Relaxed structures from a DFT study of Mo on Al's site in Al2O3 (R-3c)

They can include metastable forms, forms that only their symmetry keeps from distorting, and reference structures, such as a clean host or a free molecule. Many lattices were held, and may come from another functional.

A supercell with the defect (31 Al, 1 Mo and 48 O atoms, charge +3), relaxed in r2SCAN:
80
Lattice="-4.7539 -8.2341 0 -9.5079 0 0 -4.7539 -2.7447 -8.6536" pbc="T T T"
Al -9.565 -8.16 -8.476
Al -7.166 -4.202 -8.475
Al -11.792 -4.105 -8.476
Al -14.262 -8.234 -8.416
O -13.323 -9.616 -7.576
O -8.663 -9.598 -7.565
O -15.928 -8.354 -7.577
O -11.17 -8.372 -7.561
O -8.794 -6.753 -7.584
O -13.535 -6.728 -7.577
O -10.96 -5.475 -7.584
O -6.178 -5.486 -7.561
O -13.486 -4.166 -7.562
O -8.769 -4.237 -7.583
O -6.373 -2.695 -7.566
O -11.175 -2.605 -7.562
Al -7.163 -6.861 -6.736
Al -11.868 -6.834 -6.736
Al -9.492 -2.772 -6.736
Mo -4.752 -2.746 -6.724
Al -16.507 -9.555 -6.212
Al -11.993 -9.519 -6.212
Al -14.284 -5.629 -6.211
Al -9.508 -5.489 -6.248
O -14.932 -9.721 -5.393
O -10.278 -9.721 -5.386
O -7.879 -8.152 -5.431
O -12.641 -8.074 -5.394
O -15.212 -6.911 -5.393
O -10.438 -6.86 -5.416
O -12.627 -5.571 -5.429
O -7.855 -5.611 -5.416
O -10.231 -3.998 -5.417
O -5.461 -4.043 -5.392
O -12.784 -2.706 -5.392
O -8.017 -2.748 -5.431
Al -14.261 -8.234 -4.517
Al -9.499 -8.186 -4.542
Al -11.848 -4.148 -4.541
Al -7.176 -4.134 -4.541
Al -11.889 -6.863 -4.077
Al -7.127 -6.865 -4.076
Al -9.507 -2.74 -4.076
Al -4.756 -2.743 -3.919
O -10.957 -8.234 -3.252
O -6.407 -5.371 -3.252
O -11.159 -2.862 -3.251
O -6.208 -8.237 -3.233
O -13.537 -6.972 -3.233
O -8.769 -6.973 -3.246
O -11.163 -5.386 -3.246
O -8.592 -4.107 -3.246
O -3.831 -4.13 -3.245
O -6.416 -2.853 -3.242
O -8.778 -1.257 -3.233
O -4.014 -1.251 -3.243
Al -9.508 -5.489 -2.421
Al -4.766 -5.504 -2.421
Al -7.138 -1.355 -2.42
Al -2.357 -1.375 -2.42
Al -14.262 -8.234 -1.912
Al -9.487 -8.232 -1.923
Al -11.894 -4.136 -1.923
Al -7.143 -4.1 -1.923
O -7.837 -8.356 -1.067
O -12.609 -8.328 -1.054
O -10.2 -6.754 -1.088
O -5.5 -6.757 -1.055
O -12.824 -5.504 -1.068
O -8.067 -5.457 -1.088
O -10.256 -4.259 -1.088
O -5.493 -4.217 -1.098
O -3.11 -2.65 -1.097
O -7.863 -2.611 -1.067
O -10.414 -1.384 -1.054
O -5.658 -1.369 -1.098
Al -11.82 -6.842 -0.307
Al -7.179 -6.816 -0.305
Al -9.524 -2.811 -0.307
Al -4.754 -2.745 -0.246

A supercell with the defect (63 Al, 1 Mo and 96 O atoms, charge +3), relaxed in r2SCAN:
160
Lattice="9.5079 -5.4894 -4.3268 0 10.9788 -4.3268 9.5079 5.4894 4.3268" pbc="T T T"
O 10.284 4.071 -7.563
O 7.892 5.527 -7.563
O 10.349 6.87 -7.563
Mo 9.508 5.49 -6.713
Al 9.494 2.608 -6.221
Al 7.019 6.943 -6.221
Al 12.011 6.918 -6.221
O 11.146 0.124 -5.414
O 8.568 1.34 -5.394
O 6.416 2.64 -5.413
O 11.139 2.661 -5.428
O 8.802 4.192 -5.388
O 13.522 4.236 -5.413
O 6.243 5.491 -5.428
O 10.984 5.526 -5.389
O 8.738 6.749 -5.388
O 4.042 6.753 -5.414
O 13.572 6.75 -5.394
O 11.142 8.316 -5.428
O 6.384 8.378 -5.394
O 8.586 9.592 -5.413
O 13.336 9.591 -5.414
Al 9.51 0 -4.552
Al 4.753 8.232 -4.552
Al 14.261 8.235 -4.552
Al 7.082 4.103 -4.522
Al 11.922 4.081 -4.522
Al 9.521 8.284 -4.522
Al 9.45 -2.669 -4.155
Al 16.603 9.518 -4.155
Al 2.471 9.619 -4.155
Al 7.123 1.363 -4.077
Al 11.885 1.356 -4.081
Al 4.74 5.498 -4.081
Al 14.274 5.487 -4.077
Al 7.127 9.618 -4.077
Al 11.899 9.615 -4.081
Al 9.508 5.489 -3.901
O 12.59 -2.868 -3.255
O 10.226 -1.273 -3.251
O 5.482 1.265 -3.251
O 7.86 2.861 -3.25
O 15.18 4.115 -3.251
O 12.608 5.376 -3.25
O 0.73 6.999 -3.255
O 3.292 8.249 -3.251
O 8.056 8.231 -3.25
O 15.006 9.492 -3.251
O 7.862 11.088 -3.251
O 15.205 12.336 -3.255
O 7.847 -2.893 -3.234
O 8.055 -0.006 -3.244
O 12.803 -0.006 -3.247
O 10.235 1.257 -3.248
O 14.988 1.256 -3.238
O 12.606 2.846 -3.244
O 3.102 2.86 -3.238
O 5.671 4.128 -3.244
O 10.432 4.104 -3.241
O 3.102 5.383 -3.247
O 7.847 5.382 -3.241
O 5.479 6.976 -3.248
O 10.246 6.982 -3.241
O 14.994 6.979 -3.244
O 12.81 8.235 -3.248
O 17.598 8.242 -3.234
O 5.475 9.496 -3.244
O 10.248 9.493 -3.244
O 3.079 11.119 -3.234
O 12.619 11.09 -3.247
O 10.434 12.352 -3.238
Al 11.875 -1.357 -2.41
Al 7.129 -1.349 -2.402
Al 9.502 2.725 -2.387
Al 14.256 2.743 -2.411
Al 4.755 2.75 -2.411
Al 16.62 6.848 -2.402
Al 2.396 6.863 -2.41
Al 7.117 6.876 -2.387
Al 11.905 6.867 -2.387
Al 4.775 10.969 -2.402
Al 9.512 10.975 -2.411
Al 14.254 10.962 -2.41
Al 4.774 0.003 -1.943
Al 9.504 -0.002 -1.914
Al 14.255 -0.005 -1.925
Al 2.376 4.125 -1.925
Al 7.128 4.116 -1.893
Al 11.888 4.115 -1.893
Al 16.627 4.133 -1.943
Al 4.755 8.239 -1.914
Al 9.509 8.237 -1.893
Al 14.266 8.231 -1.914
Al 7.124 12.333 -1.943
Al 11.893 12.348 -1.925
O 3.846 -1.364 -1.091
O 1.647 -0.09 -1.052
O 6.41 -0.107 -1.087
O 11.155 -0.126 -1.083
O 15.926 -0.122 -1.068
O 4.055 1.485 -1.095
O 8.782 1.481 -1.082
O 13.539 1.48 -1.076
O 18.271 1.471 -1.052
O 1.44 2.737 -1.069
O 6.213 2.749 -1.079
O 10.963 2.741 -1.077
O 15.702 2.769 -1.095
O 4.02 4.003 -1.076
O 8.784 4.008 -1.083
O 13.529 4.006 -1.079
O 18.274 4.013 -1.091
O 6.4 5.603 -1.077
O 11.153 5.603 -1.083
O 15.903 5.604 -1.087
O 3.822 6.871 -1.083
O 8.587 6.857 -1.083
O 13.342 6.865 -1.082
O 6.4 8.122 -1.082
O 11.161 8.124 -1.077
O 8.782 9.713 -1.079
O 13.547 9.723 -1.083
O 6.211 10.971 -1.087
O 10.965 10.985 -1.076
O 8.767 12.214 -1.095
O 6.404 13.819 -1.091
O 11.158 13.853 -1.069
O 8.606 15.087 -1.052
Al 2.446 1.398 -0.313
Al 16.583 1.419 -0.313
Al 9.496 13.651 -0.313
Al 7.135 1.373 -0.248
Al 11.884 1.367 -0.243
Al 4.75 5.493 -0.243
Al 9.508 5.489 -0.237
Al 14.26 5.492 -0.248
Al 7.13 9.603 -0.248
Al 11.891 9.608 -0.243
Al 9.513 2.741 0.245
Al 4.773 2.754 0.235
Al 14.244 2.756 0.235
Al 7.125 6.859 0.245
Al 11.886 6.868 0.245
Al 9.507 10.958 0.235
O 5.67 1.37 1.079
O 7.863 2.632 1.084
O 12.615 2.63 1.088
O 5.479 4.228 1.088
O 10.235 4.23 1.092
O 14.994 4.225 1.079
O 8.054 5.489 1.092
O 12.805 5.494 1.084
O 10.235 6.749 1.092
O 7.856 8.343 1.083
O 10.43 9.61 1.087
O 7.86 10.873 1.079
Al 7.129 4.113 1.889
Al 11.889 4.118 1.889
Al 9.505 8.237 1.889
Al 9.508 5.489 2.393

A supercell with the defect (31 Al, 1 Mo and 48 O atoms, charge +3), relaxed in HSE06:
80
Lattice="-4.7509 -8.2288 0 -9.5018 0 0 -4.7509 -2.7429 -8.6486" pbc="T T T"
Al -9.562 -8.153 -8.47
Al -7.162 -4.204 -8.47
Al -11.781 -4.101 -8.47
Al -14.252 -8.229 -8.406
O -13.31 -9.611 -7.57
O -15.92 -8.352 -7.571
O -11.165 -8.368 -7.556
O -13.528 -6.72 -7.571
O -8.789 -6.75 -7.579
O -10.953 -5.471 -7.579
O -6.172 -5.484 -7.556
O -8.762 -4.235 -7.578
O -11.167 -2.602 -7.557
O -8.671 -9.601 -7.546
O -13.478 -4.148 -7.544
O -6.354 -2.702 -7.547
Al -7.159 -6.858 -6.732
Al -11.861 -6.828 -6.732
Al -9.484 -2.771 -6.732
Mo -4.749 -2.744 -6.728
Al -16.496 -9.551 -6.2
Al -11.983 -9.511 -6.2
Al -14.276 -5.624 -6.199
Al -9.502 -5.486 -6.241
O -14.921 -9.715 -5.387
O -10.268 -9.723 -5.385
O -12.633 -8.068 -5.388
O -7.873 -8.147 -5.426
O -15.203 -6.908 -5.388
O -10.431 -6.856 -5.413
O -12.619 -5.569 -5.425
O -7.849 -5.608 -5.413
O -10.225 -3.995 -5.414
O -5.453 -4.034 -5.391
O -12.784 -2.704 -5.39
O -8.013 -2.746 -5.426
Al -14.252 -8.229 -4.512
Al -9.493 -8.185 -4.541
Al -11.843 -4.143 -4.541
Al -7.168 -4.13 -4.541
Al -11.881 -6.858 -4.072
Al -7.123 -6.86 -4.072
Al -9.501 -2.739 -4.072
Al -4.752 -2.742 -3.92
O -6.403 -5.367 -3.25
O -10.949 -8.229 -3.25
O -6.204 -8.232 -3.229
O -13.528 -6.968 -3.228
O -8.763 -6.969 -3.243
O -11.156 -5.382 -3.243
O -8.586 -4.105 -3.243
O -3.828 -4.127 -3.24
O -11.152 -2.86 -3.249
O -6.412 -2.851 -3.238
O -8.772 -1.256 -3.229
O -4.012 -1.25 -3.239
Al -9.501 -5.486 -2.421
Al -4.764 -5.501 -2.42
Al -7.133 -1.353 -2.42
Al -2.355 -1.376 -2.42
Al -14.252 -8.229 -1.907
Al -9.478 -8.229 -1.922
Al -11.889 -4.135 -1.921
Al -7.139 -4.094 -1.921
O -7.829 -8.351 -1.062
O -12.6 -8.322 -1.05
O -10.189 -6.751 -1.087
O -5.498 -6.753 -1.051
O -12.817 -5.503 -1.062
O -8.063 -5.45 -1.086
O -10.252 -4.26 -1.086
O -5.49 -4.215 -1.096
O -7.859 -2.607 -1.062
O -3.107 -2.65 -1.096
O -5.654 -1.368 -1.096
O -10.406 -1.384 -1.05
Al -11.806 -6.839 -0.31
Al -7.177 -6.807 -0.308
Al -9.521 -2.814 -0.31
Al -4.75 -2.743 -0.245

A supercell with the defect (31 Al, 1 Mo and 48 O atoms, charge +3), relaxed in PBEsol:
80
Lattice="-4.7727 -8.2666 0 -9.5455 0 0 -4.7727 -2.7555 -8.6721" pbc="T T T"
Al -9.602 -8.195 -8.488
Al -7.192 -4.217 -8.487
Al -11.841 -4.12 -8.488
Al -14.318 -8.267 -8.428
O -13.371 -9.655 -7.592
O -8.702 -9.647 -7.58
O -15.994 -8.389 -7.592
O -11.215 -8.407 -7.575
O -13.589 -6.751 -7.593
O -8.831 -6.779 -7.598
O -11.002 -5.496 -7.599
O -6.2 -5.508 -7.576
O -8.803 -4.255 -7.598
O -13.546 -4.175 -7.577
O -6.386 -2.702 -7.581
O -11.22 -2.614 -7.576
Al -11.916 -6.861 -6.753
Al -7.191 -6.889 -6.753
Al -9.529 -2.783 -6.753
Mo -4.771 -2.757 -6.724
Al -9.546 -5.511 -6.257
Al -16.575 -9.596 -6.222
Al -12.035 -9.558 -6.222
Al -14.341 -5.647 -6.221
O -14.989 -9.762 -5.404
O -10.316 -9.763 -5.396
O -7.912 -8.185 -5.444
O -12.69 -8.104 -5.406
O -15.275 -6.939 -5.405
O -10.481 -6.886 -5.426
O -12.676 -5.593 -5.441
O -7.885 -5.637 -5.426
O -5.484 -4.056 -5.403
O -10.27 -4.012 -5.427
O -8.048 -2.76 -5.444
O -12.837 -2.719 -5.402
Al -9.537 -8.219 -4.553
Al -11.895 -4.164 -4.552
Al -7.204 -4.151 -4.552
Al -14.317 -8.267 -4.529
Al -11.936 -6.89 -4.081
Al -7.155 -6.892 -4.08
Al -9.544 -2.751 -4.08
Al -4.775 -2.754 -3.92
O -10.998 -8.266 -3.257
O -11.208 -5.406 -3.25
O -6.434 -5.391 -3.257
O -8.625 -4.123 -3.25
O -3.844 -4.148 -3.252
O -11.204 -2.876 -3.256
O -4.028 -1.253 -3.25
O -6.231 -8.27 -3.239
O -13.591 -7.001 -3.239
O -8.804 -7.002 -3.25
O -6.444 -2.865 -3.249
O -8.814 -1.26 -3.239
Al -9.545 -5.512 -2.427
Al -4.786 -5.527 -2.427
Al -7.166 -1.36 -2.427
Al -2.364 -1.382 -2.426
Al -14.318 -8.266 -1.91
Al -9.525 -8.265 -1.922
Al -11.94 -4.153 -1.922
Al -7.172 -4.116 -1.921
O -12.658 -8.363 -1.055
O -7.866 -8.392 -1.068
O -10.238 -6.78 -1.088
O -5.521 -6.783 -1.057
O -12.878 -5.526 -1.068
O -8.101 -5.478 -1.087
O -10.296 -4.279 -1.088
O -5.513 -4.235 -1.101
O -3.121 -2.66 -1.1
O -7.893 -2.619 -1.068
O -10.456 -1.39 -1.055
O -5.682 -1.375 -1.1
Al -11.868 -6.87 -0.308
Al -7.206 -6.844 -0.306
Al -9.561 -2.821 -0.309
Al -4.772 -2.756 -0.248
